Relaxed structures: CaCrF4

In CaCrF4, one F atom in 16 was replaced by H, O or Cl. All runs used one cell of 24 atoms, in which the atoms and the lattice relaxed.

CaCrF4 (I4/mcm), spin-polarized, relaxed in r2SCAN (VASP):
{"group": "I4/mcm", "cell": {"a": 5.428, "c": 10.595}, "sites": [["Ca", "4a", 0, 0, 0.25], ["Cr", "4d", 0, 0.5, 0], ["F", "16l", 0.1847, 0.3153, 0.3702]]}

CaCrF4 (I4/mcm), spin-polarized, relaxed in PBEsol (GPAW):
{"group": "I4/mcm", "cell": {"a": 5.389, "c": 10.468}, "sites": [["Ca", "4a", 0, 0, 0.25], ["Cr", "4d", 0, 0.5, 0], ["F", "16l", 0.1833, 0.3167, 0.1304]]}

H substituting for F in CaCrF4 (I4/mcm), 1 in 16, spin-polarized, relaxed in r2SCAN (VASP):
24
Lattice="-2.7061 2.7496 5.2754 2.7496 -2.7061 5.2754 5.3927 5.3927 0.0448" pbc="T T T"
F 1.008 1.742 1.39
F 4.42 3.699 1.428
Ca 0.004 0.034 2.622
Ca 2.697 2.713 2.688
F 6.408 3.68 3.849
F 1.704 0.984 3.917
F -0.991 1.737 3.871
F 4.412 1.684 3.953
F 0.992 3.72 3.975
F 3.714 4.427 3.963
Cr 2.739 0.012 5.285
Cr 5.439 2.711 5.282
Cr 2.728 5.456 5.333
Cr -0.054 2.674 5.351
H -1.002 1.725 6.488
F 6.459 3.731 6.631
F 1.764 1.029 6.665
F 4.471 1.743 6.699
F 0.965 3.693 6.719
F 3.721 4.442 6.703
Ca 0.056 0.026 7.897
Ca 2.735 2.718 7.964
F 1.005 1.726 9.192
F 4.449 3.736 9.239

H substituting for F in CaCrF4 (I4/mcm), 1 in 16, spin-polarized, relaxed in PBEsol (GPAW):
24
Lattice="-2.6921 2.7278 5.2099 2.7278 -2.6921 5.2099 5.3457 5.3457 0.0365" pbc="T T T"
F 0.995 1.731 1.371
F 4.381 3.655 1.421
Ca 0.006 0.032 2.582
Ca 2.669 2.693 2.661
F -0.969 1.741 3.791
F 6.349 3.639 3.779
F 1.694 0.965 3.861
F 4.383 1.673 3.891
F 0.976 3.686 3.934
F 3.682 4.41 3.917
Cr 2.713 0.003 5.217
Cr 5.394 2.684 5.207
Cr -0.071 2.639 5.287
Cr 2.736 5.446 5.279
H -1.051 1.659 6.349
F 6.397 3.687 6.543
F 1.749 1.012 6.581
F 4.44 1.73 6.617
F 3.673 4.399 6.631
F 0.918 3.628 6.661
Ca 0.05 0.024 7.792
Ca 2.71 2.687 7.871
F 0.983 1.712 9.071
F 4.428 3.7 9.127

O substituting for F in CaCrF4 (I4/mcm), 1 in 16, spin-polarized, relaxed in r2SCAN (VASP):
24
Lattice="-2.7961 2.6513 5.2803 2.6513 -2.7961 5.2803 5.3023 5.3023 -0.1501" pbc="T T T"
F 4.181 3.436 1.232
F 0.973 1.692 1.317
Ca 0.025 -0.064 2.51
Ca 2.578 2.616 2.663
F -0.845 1.878 3.538
F 6.224 3.501 3.702
F 1.612 0.913 3.889
F 4.268 1.544 3.859
F 3.688 4.463 3.866
F 1.128 3.852 4.272
Cr 2.609 -0.115 5.24
Cr -0.19 2.533 5.249
Cr 5.265 2.541 5.173
Cr 2.667 5.39 5.234
O -1.414 1.309 6.174
F 6.271 3.547 6.458
F 3.364 4.108 6.513
F 1.619 0.9 6.597
F 4.316 1.592 6.67
F 0.611 3.335 6.874
Ca -0.136 -0.047 7.79
Ca 2.544 2.506 7.943
F 4.39 3.615 9.146
F 0.841 1.54 9.169

O substituting for F in CaCrF4 (I4/mcm), 1 in 16, spin-polarized, relaxed in PBEsol (GPAW):
24
Lattice="-2.7591 2.6516 5.2163 2.6516 -2.7591 5.2163 5.2856 5.2856 -0.1113" pbc="T T T"
F 0.969 1.7 1.32
F 4.2 3.466 1.28
Ca 0.03 -0.054 2.491
Ca 2.578 2.622 2.642
F -0.861 1.844 3.535
F 6.213 3.508 3.692
F 1.627 0.909 3.839
F 4.277 1.571 3.813
F 3.672 4.449 3.852
F 1.06 3.766 4.138
Cr 5.262 2.557 5.131
Cr 2.617 -0.089 5.186
Cr -0.182 2.523 5.196
Cr 2.72 5.426 5.218
O -1.339 1.366 6.149
F 6.255 3.55 6.421
F 1.646 0.915 6.537
F 3.412 4.146 6.496
F 4.319 1.614 6.594
F 0.665 3.37 6.745
Ca -0.107 -0.024 7.707
Ca 2.568 2.524 7.858
F 0.856 1.573 9.055
F 4.395 3.618 9.069

Cl substituting for F in CaCrF4 (I4/mcm), 1 in 16, spin-polarized, relaxed in r2SCAN (VASP):
24
Lattice="-2.8502 2.6722 5.3621 2.6722 -2.8502 5.3621 5.5351 5.5351 -0.1825" pbc="T T T"
F 4.397 3.7 1.331
F 0.943 1.747 1.416
Ca 2.718 2.709 2.563
Ca 5.379 5.494 2.628
F -0.894 1.867 3.715
F 4.461 1.7 3.784
F 1.09 3.851 3.787
F 6.466 3.704 3.87
F 3.715 4.479 3.913
F 1.708 0.982 3.982
Cr 0.072 2.833 5.102
Cr 5.417 2.656 5.22
Cr 2.594 5.355 5.315
Cr 2.682 -0.079 5.371
Cl -1.199 1.563 6.506
F 4.372 1.611 6.556
F 0.967 3.728 6.586
F 6.358 3.596 6.667
F 3.611 4.308 6.693
F 1.658 0.854 6.778
Ca 2.62 2.629 7.926
Ca 5.405 5.29 7.99
F 0.893 1.619 9.344
F 4.39 3.626 9.275

Cl substituting for F in CaCrF4 (I4/mcm), 1 in 16, spin-polarized, relaxed in PBEsol (GPAW):
24
Lattice="-2.8269 2.652 5.2966 2.652 -2.8269 5.2966 5.4951 5.4951 -0.1783" pbc="T T T"
F 4.375 3.668 1.325
F 0.937 1.736 1.388
Ca 2.697 2.688 2.534
Ca 5.34 5.454 2.602
F 4.429 1.69 3.745
F -0.878 1.861 3.666
F 1.072 3.811 3.738
F 6.408 3.669 3.815
F 1.701 0.96 3.915
F 3.683 4.456 3.865
Cr 0.071 2.811 5.052
Cr 5.379 2.639 5.16
Cr 2.661 -0.079 5.297
Cr 2.595 5.335 5.257
Cl -1.189 1.551 6.422
F 4.356 1.616 6.493
F 0.95 3.69 6.529
F 6.313 3.574 6.588
F 3.58 4.288 6.622
F 1.649 0.85 6.684
Ca 2.601 2.609 7.831
Ca 5.366 5.252 7.899
F 0.873 1.614 9.212
F 4.369 3.596 9.162
